Relaxed structures: CO2

Hydrostatic pressure was applied to CO2. The atoms and the lattice relaxed at each pressure.

CO2 (P42/mnm), relaxed in LDA (SIESTA):
{"group": "P4_2/mnm", "cell": {"a": 4.042, "c": 4.25}, "sites": [["C", "2a", 0, 0, 0], ["O", "4f", 0.2069, 0.2069, 0]]}

CO2 (P42/mnm), at 1.5 GPa, relaxed in optB88-vdW (VASP):
{"group": "P4_2/mnm", "cell": {"a": 4.043, "c": 4.563}, "sites": [["C", "2a", 0, 0, 0], ["O", "4f", 0.2051, 0.2051, 0]]}

CO2 (P42/mnm), at 1.5 GPa, relaxed in LDA (SIESTA):
{"group": "P4_2/mnm", "cell": {"a": 3.948, "c": 4.21}, "sites": [["C", "2a", 0, 0, 0], ["O", "4f", 0.2117, 0.2117, 0]]}

CO2 (P42/mnm), at 3 GPa, relaxed in HSE06+D3 (VASP):
{"group": "P4_2/mnm", "cell": {"a": 4.028, "c": 4.54}, "sites": [["C", "2a", 0, 0, 0], ["O", "4f", 0.2036, 0.2036, 0]]}

CO2 (P42/mnm), at 3 GPa, relaxed in rVV10 (our DFT code):
{"group": "P4_2/mnm", "cell": {"a": 3.971, "c": 4.49}, "sites": [["C", "2a", 0, 0, 0], ["O", "4f", 0.2084, 0.2084, 0]]}

CO2 (P42/mnm), at 3 GPa, relaxed in r2SCAN+D3(BJ) (our DFT code):
{"group": "P4_2/mnm", "cell": {"a": 3.956, "c": 4.48}, "sites": [["C", "2a", 0, 0, 0], ["O", "4f", 0.2071, 0.2071, 0]]}

CO2 (P42/mnm), at 3 GPa, relaxed in optB88-vdW (VASP):
{"group": "P4_2/mnm", "cell": {"a": 3.951, "c": 4.494}, "sites": [["C", "2a", 0, 0, 0], ["O", "4f", 0.2097, 0.2097, 0]]}

CO2 (P42/mnm), at 3 GPa, relaxed in LDA (SIESTA):
{"group": "P4_2/mnm", "cell": {"a": 3.875, "c": 4.181}, "sites": [["C", "2a", 0, 0, 0], ["O", "4f", 0.2155, 0.2155, 0]]}

CO2 (P42/mnm), at 6 GPa, relaxed in HSE06+D3 (VASP):
{"group": "P4_2/mnm", "cell": {"a": 3.887, "c": 4.414}, "sites": [["C", "2a", 0, 0, 0], ["O", "4f", 0.2108, 0.2108, 0]]}

CO2 (P42/mnm), at 6 GPa, relaxed in rVV10 (our DFT code):
{"group": "P4_2/mnm", "cell": {"a": 3.847, "c": 4.399}, "sites": [["C", "2a", 0, 0, 0], ["O", "4f", 0.2148, 0.2148, 0]]}

CO2 (P42/mnm), at 6 GPa, relaxed in r2SCAN+D3(BJ) (our DFT code):
{"group": "P4_2/mnm", "cell": {"a": 3.829, "c": 4.383}, "sites": [["C", "2a", 0, 0, 0], ["O", "4f", 0.2136, 0.2136, 0]]}

CO2 (P42/mnm), at 6 GPa, relaxed in optB88-vdW (VASP):
{"group": "P4_2/mnm", "cell": {"a": 3.833, "c": 4.392}, "sites": [["C", "2a", 0, 0, 0], ["O", "4f", 0.2159, 0.2159, 0]]}

CO2 (P42/mnm), at 6 GPa, relaxed in LDA (SIESTA):
{"group": "P4_2/mnm", "cell": {"a": 3.751, "c": 4.16}, "sites": [["C", "2a", 0, 0, 0], ["O", "4f", 0.2224, 0.2224, 0]]}
